Tetragonal W2FeB2 from first principles

The starting structure is Materials Project mp-613327.

Method
VASP relaxed the atoms and the lattice in PBE, with PBE PAW potentials (B, Fe_pv, W_sv), a 520 eV cutoff, Gaussian smearing of 0.1 eV and 5×5×8 k-points along the computed cell's own vectors. The spins are collinear and spin–orbit coupling is left out, so no moment has an orbital part. An atom's moment is the part within a sphere round it, so the atoms' moments needn't add up to the cell's. In a test, such moments on V to Ni lay typically 0.2 to 0.4 μB from measured ordered moments. In a test, a search of spin orders like the one below ended with antiparallel spins for three in four known antiferromagnets, and with parallel ones for seven in eight ferromagnets.

Computing times, on virtual CPUs of a shared Intel Xeon server
Method | k-points | Work | Runs | Total CPU time
PBE (VASP) | 5×5×8 | 1 cell of 10 atoms, relaxed | 7 | 1.7 h
A total includes any relaxation, mostly from another method's geometry, and further runs for band edges, spin states, other properties or references, whose cells and meshes can differ.

The PBE formation energy is against the pure elements, each relaxed by the same method, and has no fitted corrections. In a test on known compounds, such values lay typically 0.05 eV per atom from measured enthalpies, and over 0.18 in one case of ten. It doesn't show whether the crystal is stable against other compounds.

Results
Property | Method and value
Net spin moment of the 10-atom cell | PBE gives 3.43 μB
Formation energy | PBE gives −0.386 eV/atom
Volume | PBE gives 10.56 Å³ per atom

In PBE the state given has parallel spins, and no gap or one of under 0.1 eV. Its spins started with sizes of 3 μB on Fe. The crystal was first relaxed from a start with parallel spins, and two other patterns of signs were then tried at that geometry. The first state is the one given. The nearest other had antiparallel spins that cancel, and lay 2 meV per atom of Fe above it. So small a difference leaves the true order open. The relaxation kept the symmetry of the atoms and their starting spins. Any distortions of under 0.02 Å were then averaged out.

Structure
The crystal is tetragonal (P4/mbm). Its 10-atom cell in POSCAR format:
W2FeB2
1.0
5.7613 0 0
0 5.7613 0
0 0 3.1803
B Fe W
4 2 4
Direct
0.8865 0.3865 0
0.3865 0.1135 0
0.1135 0.6135 0
0.6135 0.8865 0
0 0 0
0.5 0.5 0
0.178 0.322 0.5
0.678 0.178 0.5
0.322 0.822 0.5
0.822 0.678 0.5

Spin moments in μB, in the same order of atoms:
PBE: −0.02 −0.02 −0.02 −0.02 1.61 1.61 0.06 0.06 0.06 0.06

Experiment
The measured lattice constant a is 5.69 Å (quoted by Nowotny et al., 1968), while PBE gives 5.761 Å. The measured lattice constant c is 3.162 Å (quoted by Nowotny et al., 1968), while PBE gives 3.180 Å.